Relaxed structures: Ni3Ga2Sn2

A uniaxial stress strained Ni3Ga2Sn2 along [100]. Positive strain is tensile. Indices refer to the conventional cell of the ordered crystal (Cm). The atoms and the rest of the lattice relaxed, so that the only stress is the imposed one.

Ni3Ga2Sn2 (Cm), relaxed in LDA (CP2K):
{"group": "Cm", "cell": {"a": 11.569, "b": 3.875, "c": 4.962, "beta": 106.11}, "sites": [["Ga", "2a", 0.0782, 0.5, 0.3173], ["Ga", "2a", 0.1682, 0, 0.7989], ["Ni", "2a", 0.0076, 0, 0.0175], ["Ni", "2a", 0.207, 0, 0.3367], ["Ni", "2a", 0.2815, 0.5, 0.6611], ["Sn", "2a", 0.323, 0.5, 0.179], ["Sn", "2a", 0.4345, 0, 0.6895]]}

Ni3Ga2Sn2 (Cm), -1% uniaxial strain along [100], relaxed in PBE (VASP):
{"group": "Cm", "cell": {"a": 11.758, "b": 3.997, "c": 5.105, "beta": 105.85}, "sites": [["Ga", "2a", 0.0776, 0.5, 0.3134], ["Ga", "2a", 0.1687, 0, 0.7985], ["Ni", "2a", 0.0072, 0, 0.0149], ["Ni", "2a", 0.2078, 0, 0.3375], ["Ni", "2a", 0.2819, 0.5, 0.6627], ["Sn", "2a", 0.3231, 0.5, 0.1812], ["Sn", "2a", 0.4337, 0, 0.6917]]}

Ni3Ga2Sn2 (Cm), -1% uniaxial strain along [100], relaxed in LDA (CP2K):
{"group": "Cm", "cell": {"a": 11.454, "b": 3.888, "c": 4.981, "beta": 106.1}, "sites": [["Ga", "2a", 0.0773, 0.5, 0.3149], ["Ga", "2a", 0.1687, 0, 0.7984], ["Ni", "2a", 0.0076, 0, 0.0161], ["Ni", "2a", 0.2074, 0, 0.3387], ["Ni", "2a", 0.2813, 0.5, 0.6618], ["Sn", "2a", 0.3225, 0.5, 0.1797], ["Sn", "2a", 0.4351, 0, 0.6904]]}

Ni3Ga2Sn2 (Cm), +1% uniaxial strain along [100], relaxed in PBE (VASP):
{"group": "Cm", "cell": {"a": 11.995, "b": 3.967, "c": 5.07, "beta": 105.86}, "sites": [["Ga", "2a", 0.0793, 0.5, 0.3176], ["Ga", "2a", 0.1679, 0, 0.7995], ["Ni", "2a", 0.0072, 0, 0.0169], ["Ni", "2a", 0.2069, 0, 0.3342], ["Ni", "2a", 0.2822, 0.5, 0.6616], ["Sn", "2a", 0.324, 0.5, 0.1802], ["Sn", "2a", 0.4325, 0, 0.6899]]}

Ni3Ga2Sn2 (Cm), +1% uniaxial strain along [100], relaxed in LDA (CP2K):
{"group": "Cm", "cell": {"a": 11.685, "b": 3.862, "c": 4.944, "beta": 106.09}, "sites": [["Ga", "2a", 0.079, 0.5, 0.3193], ["Ga", "2a", 0.1678, 0, 0.7994], ["Ni", "2a", 0.0076, 0, 0.0188], ["Ni", "2a", 0.2066, 0, 0.3351], ["Ni", "2a", 0.2817, 0.5, 0.6604], ["Sn", "2a", 0.3234, 0.5, 0.1784], ["Sn", "2a", 0.4339, 0, 0.6886]]}

Ni3Ga2Sn2 (Cm), +2% uniaxial strain along [100], relaxed in PBE (VASP):
{"group": "Cm", "cell": {"a": 12.114, "b": 3.957, "c": 5.054, "beta": 105.84}, "sites": [["Ga", "2a", 0.0801, 0.5, 0.3191], ["Ga", "2a", 0.1676, 0, 0.8002], ["Ni", "2a", 0.0071, 0, 0.0182], ["Ni", "2a", 0.2064, 0, 0.3331], ["Ni", "2a", 0.2824, 0.5, 0.661], ["Sn", "2a", 0.3242, 0.5, 0.1796], ["Sn", "2a", 0.4321, 0, 0.6889]]}

Ni3Ga2Sn2 (Cm), +2% uniaxial strain along [100], relaxed in LDA (CP2K):
{"group": "Cm", "cell": {"a": 11.8, "b": 3.85, "c": 4.929, "beta": 106.07}, "sites": [["Ga", "2a", 0.0797, 0.5, 0.321], ["Ga", "2a", 0.1676, 0, 0.8001], ["Ni", "2a", 0.0077, 0, 0.02], ["Ni", "2a", 0.2061, 0, 0.3339], ["Ni", "2a", 0.2817, 0.5, 0.6595], ["Sn", "2a", 0.3238, 0.5, 0.1777], ["Sn", "2a", 0.4334, 0, 0.6878]]}

Ni3Ga2Sn2 (Cm), +2% uniaxial strain along [100], other dimensions held, relaxed in PBE (VASP):
{"group": "Cm", "cell": {"a": 12.114, "b": 3.983, "c": 5.093, "beta": 106.16}, "sites": [["Ga", "2a", 0.0802, 0.5, 0.3173], ["Ga", "2a", 0.1677, 0, 0.8], ["Ni", "2a", 0.0071, 0, 0.0174], ["Ni", "2a", 0.2069, 0, 0.3339], ["Ni", "2a", 0.2821, 0.5, 0.6613], ["Sn", "2a", 0.3242, 0.5, 0.18], ["Sn", "2a", 0.4318, 0, 0.69]]}

Ni3Ga2Sn2 (Cm), +2% uniaxial strain along [100], other dimensions held, relaxed in LDA (CP2K):
{"group": "Cm", "cell": {"a": 11.8, "b": 3.875, "c": 4.969, "beta": 106.4}, "sites": [["Ga", "2a", 0.0799, 0.5, 0.3191], ["Ga", "2a", 0.1676, 0, 0.7998], ["Ni", "2a", 0.0077, 0, 0.0192], ["Ni", "2a", 0.2066, 0, 0.335], ["Ni", "2a", 0.2813, 0.5, 0.6598], ["Sn", "2a", 0.3238, 0.5, 0.1781], ["Sn", "2a", 0.4331, 0, 0.6889]]}
